Relaxed structures: HfO2

Hydrostatic pressure was applied to HfO2. The atoms and the lattice relaxed at each pressure.

HfO2 (Fm-3m), unstable to distortion according to a learned potential, relaxed in MS2 (GPAW):
{"group": "Fm-3m", "cell": {"a": 5.048}, "sites": [["Hf", "4a", 0, 0, 0], ["O", "8c", 0.25, 0.25, 0.25]]}

HfO2 (Fm-3m), at 3 GPa, relaxed in r2SCAN (VASP):
{"group": "Fm-3m", "cell": {"a": 5.016}, "sites": [["Hf", "4a", 0, 0, 0], ["O", "8c", 0.25, 0.25, 0.25]]}

HfO2 (Fm-3m), at 3 GPa, relaxed in PBEsol (GPAW):
{"group": "Fm-3m", "cell": {"a": 5.029}, "sites": [["Hf", "4a", 0, 0, 0], ["O", "8c", 0.25, 0.25, 0.25]]}

HfO2 (Fm-3m), at 3 GPa, relaxed in PBE (Quantum ESPRESSO):
{"group": "Fm-3m", "cell": {"a": 5.072}, "sites": [["Hf", "4a", 0, 0, 0], ["O", "8c", 0.25, 0.25, 0.25]]}

HfO2 (Fm-3m), at 3 GPa, relaxed in MS2 (GPAW):
{"group": "Fm-3m", "cell": {"a": 5.03}, "sites": [["Hf", "4a", 0, 0, 0], ["O", "8c", 0.25, 0.25, 0.25]]}

HfO2 (Fm-3m), at 6 GPa, relaxed in r2SCAN (VASP):
{"group": "Fm-3m", "cell": {"a": 4.999}, "sites": [["Hf", "4a", 0, 0, 0], ["O", "8c", 0.25, 0.25, 0.25]]}

HfO2 (Fm-3m), at 6 GPa, relaxed in PBEsol (GPAW):
{"group": "Fm-3m", "cell": {"a": 5.011}, "sites": [["Hf", "4a", 0, 0, 0], ["O", "8c", 0.25, 0.25, 0.25]]}

HfO2 (Fm-3m), at 6 GPa, relaxed in MS2 (GPAW):
{"group": "Fm-3m", "cell": {"a": 5.013}, "sites": [["Hf", "4a", 0, 0, 0], ["O", "8c", 0.25, 0.25, 0.25]]}

HfO2 (Fm-3m), at 9 GPa, relaxed in r2SCAN (VASP):
{"group": "Fm-3m", "cell": {"a": 4.983}, "sites": [["Hf", "4a", 0, 0, 0], ["O", "8c", 0.25, 0.25, 0.25]]}

HfO2 (Fm-3m), at 9 GPa, relaxed in PBEsol (GPAW):
{"group": "Fm-3m", "cell": {"a": 4.995}, "sites": [["Hf", "4a", 0, 0, 0], ["O", "8c", 0.25, 0.25, 0.25]]}

HfO2 (Fm-3m), at 9 GPa, relaxed in PBE (Quantum ESPRESSO):
{"group": "Fm-3m", "cell": {"a": 5.035}, "sites": [["Hf", "4a", 0, 0, 0], ["O", "8c", 0.25, 0.25, 0.25]]}

HfO2 (Fm-3m), at 9 GPa, relaxed in MS2 (GPAW):
{"group": "Fm-3m", "cell": {"a": 4.997}, "sites": [["Hf", "4a", 0, 0, 0], ["O", "8c", 0.25, 0.25, 0.25]]}
